Trigonal In4BAs2Sb3 from first principles

This crystal was modelled from In4GaAs2Sb3 (R3m; itself made from InSb by substitution) by replacing Ga by B.

The geometry is from PBEsol (420 eV cutoff) under symmetry constraints.

Computing times, on virtual CPUs of a shared Intel Xeon (Granite Rapids) server
Method | k-points | One run
PBEsol | 8×8×8 | 5.5 min on 2 CPUs
HSEsol | 4×4×4 | 4 min on 4 CPUs
One run is the wall time to compute the 10-atom cell from scratch, at fixed geometry with those k-points, plus any analysis of its bands, orbitals and charges, which differs between methods.

The density of states is a broadened average over interpolated bands, and can be 20% or more from the value at the Fermi level itself.

The crystal is trigonal (R3m). Its primitive cell in POSCAR format:
In4BAs2Sb3
1.0
-4.3 0 0
2.15 -3.7239 0
2.15 1.2413 17.8585
B As In Sb
1 2 4 3
Direct
0.005 0.0025 0.0076
0.8968 0.4484 0.3451
0.6948 0.8474 0.5422
0.7993 0.3997 0.199
0.5966 0.7983 0.3949
0.3948 0.1974 0.5921
0.2094 0.6047 0.8141
0.0895 0.0448 0.1343
0.4995 0.2497 0.7492
0.3143 0.6572 0.9715

In PBEsol it is unstable against its elements.

Method | Formation energy (eV/atom) | Volume per atom (Å³) | Density of states at E_F (states/eV per atom)
PBEsol | 0.121 | 28.60 | 0.09

It has no band gap in PBEsol.